Relaxed structures: CoNiW2P4

One point defect at a time was put into CoNiW2P4: Ni-on-Co antisite; Ni vacancy; W vacancy. The perfect cell has 32 atoms. Its lattice was held, and the atoms relaxed.

A neutral Ni-on-Co antisite in CoNiW2P4 (P-3m1), 32-atom cell, relaxed in r2SCAN:
{"group": "P-3m1", "cell": {"a": 6.62, "c": 11.153}, "sites": [["Co", "3e", 0, 0.5, 0], ["Ni", "1a", 0, 0, 0], ["Ni", "1b", 0, 0, 0.5], ["Ni", "3f", 0, 0.5, 0.5], ["P", "2d", "1/3", "2/3", 0.6131], ["P", "2d", "1/3", "2/3", 0.8922], ["P", "6i", 0.1667, 0.3333, 0.3861], ["P", "6i", 0.1686, 0.3372, 0.1081], ["W", "2c", 0, 0, 0.2469], ["W", "6i", 0.0001, 0.5, 0.2487]]}

A neutral Ni-on-Co antisite in CoNiW2P4 (P-3m1), 32-atom cell, relaxed in PBEsol:
{"group": "P-3m1", "cell": {"a": 6.585, "c": 11.088}, "sites": [["Co", "3e", 0, 0.5, 0], ["Ni", "1a", 0, 0, 0], ["Ni", "1b", 0, 0, 0.5], ["Ni", "3f", 0, 0.5, 0.5], ["P", "2d", "1/3", "2/3", 0.6117], ["P", "2d", "1/3", "2/3", 0.8934], ["P", "6i", 0.1666, 0.3333, 0.3874], ["P", "6i", 0.1687, 0.3373, 0.1071], ["W", "2c", 0, 0, 0.247], ["W", "6i", 0.0002, 0.5001, 0.7513]]}

A neutral Ni vacancy in CoNiW2P4 (P-3m1), 32-atom cell, relaxed in r2SCAN:
{"group": "P-3m1", "cell": {"a": 6.62, "c": 11.153}, "sites": [["Co", "1a", 0, 0, 0], ["Co", "3e", 0, 0.5, 0], ["Ni", "3f", 0, 0.5, 0.5], ["P", "2d", "1/3", "2/3", 0.6168], ["P", "2d", "1/3", "2/3", 0.8931], ["P", "6i", 0.166, 0.332, 0.3867], ["P", "6i", 0.1669, 0.3339, 0.1061], ["W", "2c", 0, 0, 0.2515], ["W", "6i", 0.0042, 0.5021, 0.2474]]}

A neutral Ni vacancy in CoNiW2P4 (P-3m1), 32-atom cell, relaxed in PBEsol:
{"group": "P-3m1", "cell": {"a": 6.585, "c": 11.088}, "sites": [["Co", "1a", 0, 0, 0], ["Co", "3e", 0, 0.5, 0], ["Ni", "3f", 0, 0.5, 0.5], ["P", "2d", "1/3", "2/3", 0.6156], ["P", "2d", "1/3", "2/3", 0.8931], ["P", "6i", 0.1645, 0.329, 0.3894], ["P", "6i", 0.167, 0.3341, 0.1054], ["W", "2c", 0, 0, 0.2512], ["W", "6i", 0.0051, 0.5025, 0.248]]}

A neutral W vacancy in CoNiW2P4 (P-3m1), 32-atom cell, relaxed in r2SCAN:
{"group": "P3m1", "cell": {"a": 6.62, "c": 11.153}, "sites": [["Co", "1a", 0, 0, 0.0054], ["Co", "3d", 0.0016, 0.5008, 0.9998], ["Ni", "1a", 0, 0, 0.4895], ["Ni", "3d", 0.0041, 0.5021, 0.5002], ["P", "1b", "1/3", "2/3", 0.6101], ["P", "1b", "1/3", "2/3", 0.8984], ["P", "1c", "2/3", "1/3", 0.1124], ["P", "1c", "2/3", "1/3", 0.3838], ["P", "3d", 0.1638, 0.3276, 0.383], ["P", "3d", 0.164, 0.328, 0.1075], ["P", "3d", 0.3329, 0.1665, 0.6138], ["P", "3d", 0.3348, 0.1674, 0.8938], ["W", "1a", 0, 0, 0.7532], ["W", "3d", 0.0006, 0.5003, 0.249], ["W", "3d", 0.0037, 0.5019, 0.7527]]}

A neutral W vacancy in CoNiW2P4 (P-3m1), 32-atom cell, relaxed in PBEsol:
{"group": "P3m1", "cell": {"a": 6.585, "c": 11.088}, "sites": [["Co", "1a", 0, 0, 0.0031], ["Co", "3d", 0.003, 0.5015, 0], ["Ni", "1a", 0, 0, 0.4926], ["Ni", "3d", 0.0035, 0.5018, 0.5], ["P", "1b", "1/3", "2/3", 0.6087], ["P", "1b", "1/3", "2/3", 0.898], ["P", "1c", "2/3", "1/3", 0.1095], ["P", "1c", "2/3", "1/3", 0.3854], ["P", "3d", 0.1627, 0.3254, 0.1084], ["P", "3d", 0.1628, 0.3256, 0.3835], ["P", "3d", 0.3332, 0.1666, 0.6123], ["P", "3d", 0.335, 0.1675, 0.8952], ["W", "1a", 0, 0, 0.7529], ["W", "3d", 0, 0.5, 0.2488], ["W", "3d", 0.003, 0.5015, 0.7525]]}
